Relaxed structures: Cu3SbSe4

Films of Cu3SbSe4 with (100) faces were cut to different thicknesses. Each has the bulk's composition, and bare surfaces. The in-plane lattice was held at the bulk's, and all atoms relaxed.

The (100) surface of Cu3SbSe4 (I-42m), 5.6 Å film, relaxed in r2SCAN:
16
Lattice="11.2916 0 0 0 5.6638 0 0 0 18.4047" pbc="T T F"
Se 0.756 0.943 6.314
Se 10.535 4.721 6.314
Cu 0 2.832 7.656
Sb 5.646 2.832 8.029
Cu 1.854 0.728 8.367
Cu 9.438 4.936 8.367
Se 9.633 1.582 9.06
Se 1.658 4.082 9.06
Se 3.987 1.25 9.344
Se 7.304 4.413 9.344
Cu 7.5 2.104 10.038
Cu 3.792 3.56 10.038
Sb 0 0 10.376
Cu 5.646 0 10.749
Se 6.402 1.889 12.091
Se 4.89 3.775 12.091

The (100) surface of Cu3SbSe4 (I-42m), 5.6 Å film, relaxed in PBEsol:
16
Lattice="11.1837 0 0 0 5.6267 0 0 0 18.4047" pbc="T T F"
Se 0.727 0.965 6.32
Se 10.456 4.662 6.32
Cu 0 2.813 7.715
Sb 5.592 2.813 8.102
Cu 1.801 0.791 8.371
Cu 9.383 4.836 8.371
Se 9.479 1.552 8.992
Se 1.705 4.075 8.992
Se 3.887 1.262 9.413
Se 7.297 4.365 9.413
Cu 7.392 2.023 10.034
Cu 3.791 3.604 10.034
Sb 0 0 10.303
Cu 5.592 0 10.69
Se 6.319 1.848 12.085
Se 4.864 3.779 12.085

The (100) surface of Cu3SbSe4 (I-42m), 8.4 Å film, relaxed in r2SCAN:
24
Lattice="11.2916 0 0 0 5.6638 0 0 0 21.2183" pbc="T T F"
Se 0.774 0.956 6.447
Se 10.517 4.708 6.447
Sb 5.646 2.832 7.575
Cu 0 2.832 7.803
Cu 2.312 0.525 8.118
Cu 8.98 5.139 8.118
Se 4.24 1.412 9.178
Se 9.719 1.525 9.156
Se 1.573 4.139 9.156
Se 7.052 4.252 9.178
Sb 0 0 10.609
Cu 5.646 0 10.609
Cu 2.918 2.832 10.609
Cu 8.373 2.832 10.609
Se 7.052 1.412 12.04
Se 4.24 4.252 12.04
Se 1.573 1.525 12.062
Se 9.719 4.139 12.062
Cu 8.98 0.525 13.101
Cu 2.312 5.139 13.101
Cu 0 2.832 13.415
Sb 5.646 2.832 13.643
Se 10.517 0.956 14.771
Se 0.774 4.708 14.771

The (100) surface of Cu3SbSe4 (I-42m), 8.4 Å film, relaxed in PBEsol:
24
Lattice="11.1837 0 0 0 5.6267 0 0 0 21.2183" pbc="T T F"
Se 0.759 0.963 6.484
Se 10.424 4.664 6.484
Sb 5.592 2.813 7.611
Cu 0 2.813 7.846
Cu 2.267 0.555 8.169
Cu 8.917 5.072 8.169
Se 9.604 1.525 9.129
Se 1.58 4.102 9.129
Se 4.191 1.396 9.22
Se 6.992 4.23 9.22
Sb 0 0 10.609
Cu 5.592 0 10.609
Cu 2.859 2.813 10.609
Cu 8.324 2.813 10.609
Se 6.992 1.396 11.998
Se 4.191 4.23 11.998
Se 1.58 1.525 12.089
Se 9.604 4.102 12.089
Cu 8.917 0.555 13.049
Cu 2.267 5.072 13.049
Cu 0 2.813 13.373
Sb 5.592 2.813 13.607
Se 10.424 0.963 14.735
Se 0.759 4.664 14.735

The (100) surface of Cu3SbSe4 (I-42m), 11.3 Å film, relaxed in r2SCAN (doubtful: the cell's symmetry or starting geometry may have kept it from a lower structure):
32
Lattice="11.2916 0 0 0 5.6638 0 0 0 24.0318" pbc="T T F"
Se 2.095 2.309 6.643
Se 9.197 3.355 6.643
Cu 0 2.832 7.454
Sb 5.646 2.832 7.692
Cu 2.395 0.605 8.136
Cu 8.897 5.059 8.136
Se 9.786 1.431 8.933
Se 1.506 4.233 8.933
Se 4.265 1.471 9.379
Se 7.027 4.193 9.379
Sb 0 0 10.594
Cu 8.509 2.668 10.587
Cu 2.782 2.996 10.587
Cu 5.646 0 10.687
Se 7.188 1.258 11.959
Se 4.104 4.406 11.959
Se 1.542 1.574 12.073
Se 9.75 4.09 12.073
Cu 0 2.832 13.345
Cu 2.863 0.164 13.445
Sb 5.646 2.832 13.438
Cu 8.428 5.5 13.445
Se 9.911 1.361 14.653
Se 1.381 4.303 14.653
Se 4.14 1.401 15.098
Se 7.152 4.263 15.098
Cu 8.041 2.227 15.896
Cu 3.251 3.437 15.896
Sb 0 0 16.34
Cu 5.646 0 16.577
Se 7.74 0.523 17.389
Se 3.551 5.141 17.389

The (100) surface of Cu3SbSe4 (I-42m), 11.3 Å film, relaxed in PBEsol (doubtful: the cell's symmetry or starting geometry may have kept it from a lower structure):
32
Lattice="11.1837 0 0 0 5.6267 0 0 0 24.0318" pbc="T T F"
Se 2.149 2.383 6.753
Se 9.035 3.244 6.753
Cu 0 2.813 7.504
Sb 5.592 2.813 7.747
Cu 2.372 0.626 8.205
Cu 8.812 5.001 8.205
Se 9.621 1.459 8.882
Se 1.563 4.167 8.882
Se 4.23 1.455 9.453
Se 6.954 4.172 9.453
Sb 0 0 10.545
Cu 8.438 2.653 10.602
Cu 2.746 2.974 10.602
Cu 5.592 0 10.737
Se 7.127 1.261 11.969
Se 4.057 4.365 11.969
Se 1.535 1.552 12.063
Se 9.649 4.075 12.063
Cu 0 2.813 13.295
Cu 2.846 0.16 13.43
Cu 8.337 5.466 13.43
Sb 5.592 2.813 13.487
Se 9.822 1.358 14.578
Se 1.362 4.268 14.578
Se 4.029 1.354 15.149
Se 7.155 4.273 15.149
Cu 7.964 2.188 15.827
Cu 3.22 3.439 15.827
Sb 0 0 16.284
Cu 5.592 0 16.528
Se 7.741 0.43 17.279
Se 3.443 5.196 17.279

The (100) surface of Cu3SbSe4 (I-42m), 14.1 Å film, relaxed in r2SCAN (doubtful: the cell's symmetry or starting geometry may have kept it from a lower structure):
40
Lattice="11.2916 0 0 0 5.6638 0 0 0 26.8454" pbc="T T F"
Se 2.095 2.273 6.633
Se 9.196 3.39 6.633
Cu 0 2.832 7.423
Sb 5.646 2.832 7.693
Cu 2.415 0.568 8.117
Cu 8.876 5.096 8.117
Se 9.766 1.459 8.918
Se 1.525 4.205 8.918
Se 4.27 1.445 9.367
Se 7.021 4.219 9.367
Sb 0 0 10.545
Cu 8.532 2.737 10.584
Cu 2.76 2.927 10.584
Cu 5.646 0 10.713
Se 7.197 1.309 11.933
Se 4.094 4.355 11.933
Se 1.485 1.528 12.072
Se 9.807 4.136 12.072
Cu 2.754 0 13.423
Cu 8.537 0 13.423
Cu 0 2.832 13.423
Sb 5.646 2.832 13.423
Se 9.807 1.528 14.773
Se 1.485 4.136 14.773
Se 4.094 1.309 14.912
Se 7.197 4.355 14.912
Cu 5.646 0 16.133
Sb 0 0 16.301
Cu 2.76 2.737 16.261
Cu 8.532 2.927 16.261
Se 7.021 1.445 17.478
Se 4.27 4.219 17.478
Se 1.525 1.459 17.928
Se 9.766 4.205 17.928
Cu 8.876 0.568 18.728
Cu 2.415 5.096 18.728
Sb 5.646 2.832 19.153
Cu 0 2.832 19.422
Se 9.196 2.273 20.212
Se 2.095 3.39 20.212

The (100) surface of Cu3SbSe4 (I-42m), 14.1 Å film, relaxed in PBEsol (doubtful: the cell's symmetry or starting geometry may have kept it from a lower structure):
40
Lattice="11.1837 0 0 0 5.6267 0 0 0 26.8454" pbc="T T F"
Se 2.154 2.336 6.767
Se 9.03 3.29 6.767
Cu 0 2.813 7.454
Sb 5.592 2.813 7.777
Cu 2.409 0.575 8.209
Cu 8.774 5.052 8.209
Se 9.583 1.51 8.856
Se 1.6 4.117 8.856
Se 4.24 1.429 9.47
Se 6.943 4.197 9.47
Sb 0 0 10.478
Cu 8.473 2.73 10.615
Cu 2.711 2.897 10.615
Cu 5.592 0 10.8
Se 7.177 1.289 11.944
Se 4.006 4.338 11.944
Se 1.447 1.512 12.075
Se 9.737 4.114 12.075
Cu 2.686 0 13.423
Cu 8.497 0 13.423
Cu 0 2.813 13.423
Sb 5.592 2.813 13.423
Se 9.737 1.512 14.77
Se 1.447 4.114 14.77
Se 4.006 1.289 14.901
Se 7.177 4.338 14.901
Cu 5.592 0 16.045
Cu 2.711 2.73 16.231
Cu 8.473 2.897 16.231
Sb 0 0 16.367
Se 6.943 1.429 17.376
Se 4.24 4.197 17.376
Se 1.6 1.51 17.989
Se 9.583 4.117 17.989
Cu 8.774 0.575 18.637
Cu 2.409 5.052 18.637
Sb 5.592 2.813 19.068
Cu 0 2.813 19.391
Se 9.03 2.336 20.079
Se 2.154 3.29 20.079
